Computed properties of PbMo5Ge6 (P3m1)

This crystal was derived from SnSi5Ge6 (P3m1; itself made from SiGe by substitution) by replacing Sn by Pb, then replacing Si by Mo.

How was it computed?
The geometry is from PBE (VASP, 500 eV cutoff) under symmetry constraints. Single-point runs followed with r2SCAN (GPAW). Values from the machine-learned potential MACE-MPA-0 follow a separate relaxation.

Computing times, on virtual CPUs of a shared server
Method | k-points | One run
PBE (VASP) | 9×9×2 | not given
r2SCAN (GPAW) | 9×9×2 | 3.2 min on 8 CPUs
MACE-MPA-0 | n/a | under 1 s on 1 CPU
One run is the wall time to compute the 12-atom cell from scratch, at fixed geometry with those k-points, plus any analysis of its bands, orbitals and charges, which differs between methods.

An atom moved by 1.5 Å as the cell relaxed, so its bonds may not be those that it was built with. A machine-learned potential finds that this structure, once disturbed, distorts and gains at least 350 meV per atom. The density of states is a broadened average over interpolated bands, and can be 20% or more from the value at the Fermi level itself.

Where are the atoms?
The crystal is trigonal, P3m1 (No. 156), with a = 3.983 Å, c = 17.874 Å. Its sites are Mo 1b (1/3, 2/3, 0.6910), 1c (2/3, 1/3, 0.9152), 1b (1/3, 2/3, 0.2796), 1b (1/3, 2/3, 0.9811), 1c (2/3, 1/3, 0.2139); Ge 1b (1/3, 2/3, 0.8354), 1c (2/3, 1/3, 0.0615), 1b (1/3, 2/3, 0.4342), 1c (2/3, 1/3, 0.7588), 1b (1/3, 2/3, 0.1340), 1c (2/3, 1/3, 0.3625); Pb 1c (2/3, 1/3, 0.5828).

What is known of its stability?
At 0 K, MACE-MPA-0 finds it unstable against strain. In PBE it is unstable against its elements.

What does the calculation predict?
Property | PBE | MACE-MPA-0 | r2SCAN
Formation energy (eV/atom) | 0.385 | 0.319 | n/a
Volume per atom (Å³) | 20.46 | 19.35 | n/a
Density of states within 0.4 eV of E_F (states/eV per atom) | 0.60 | n/a | 0.55

It has no band gap in PBE, and the states at the Fermi level are mainly Mo d.